Computed properties of Sc8AsPS4 (Amm2)

This crystal was modelled from Sc4AsS2 (Cmcm) by replacing 50% of the As by P in an ordered pattern.

Method
r2SCAN: meta-GGA DFT (VASP), gave the structure
PBEsol: plane-wave DFT (Quantum ESPRESSO), relaxed for itself
MACE-MPA-0: machine-learned potential, relaxed for itself

Computing times, on virtual CPUs of a shared Intel Xeon server
Method | k-points | One run
r2SCAN (VASP) | 9×9×3 | not given
PBEsol (Quantum ESPRESSO) | 9×9×3 | 7 min on 8 CPUs
MACE-MPA-0 | n/a | under 1 s on 1 CPU
One run is the wall time to compute the 14-atom cell from scratch, at fixed geometry with those k-points, plus any analysis of its bands, orbitals and charges, which differs between methods.

The formation energy's elemental references include orthorhombic P and the S8 molecule. The density of states is a broadened average over interpolated bands, and can be 20% or more from the value at the Fermi level itself. The k-mesh alone can make changes of about 3% in the density of states, so its trend here is hardly resolved.

Structure
data_Sc8AsPS4
_symmetry_space_group_name_H-M 'Amm2'
_symmetry_Int_Tables_number 38
_cell_length_a 12.193
_cell_length_b 3.67
_cell_length_c 11.939
_cell_angle_alpha 90
_cell_angle_beta 90
_cell_angle_gamma 90
loop_
_atom_site_label
_atom_site_fract_x
_atom_site_fract_y
_atom_site_fract_z
S1 0.3132 0 0.3631
S2 0.19 0 0.6333
Sc1 0.2736 0 0.0073
Sc2 0.5 0 0.4492
Sc3 0 0 0.5556
Sc4 0.1296 0 0.2707
Sc5 0.3752 0 0.7251
P1 0.5 0 0.1063
As1 0 0 0.8899

Stability
At 0 K, MACE-MPA-0 finds it unstable, with imaginary vibration at the zone centre (down to 70i cm⁻¹).

Properties
Method | Formation energy (eV/atom) | Volume per atom (Å³) | Density of states within 0.4 eV of E_F (states/eV per atom)
r2SCAN | −1.694 | 19.08 | 0.55
PBEsol | −1.624 | 18.30 | 0.58
MACE-MPA-0 | −1.518 | 19.02 | n/a

It has no band gap in r2SCAN, and the states at the Fermi level are mainly Sc d. r2SCAN in the program GPAW has no result, as it didn't converge within the allowed steps.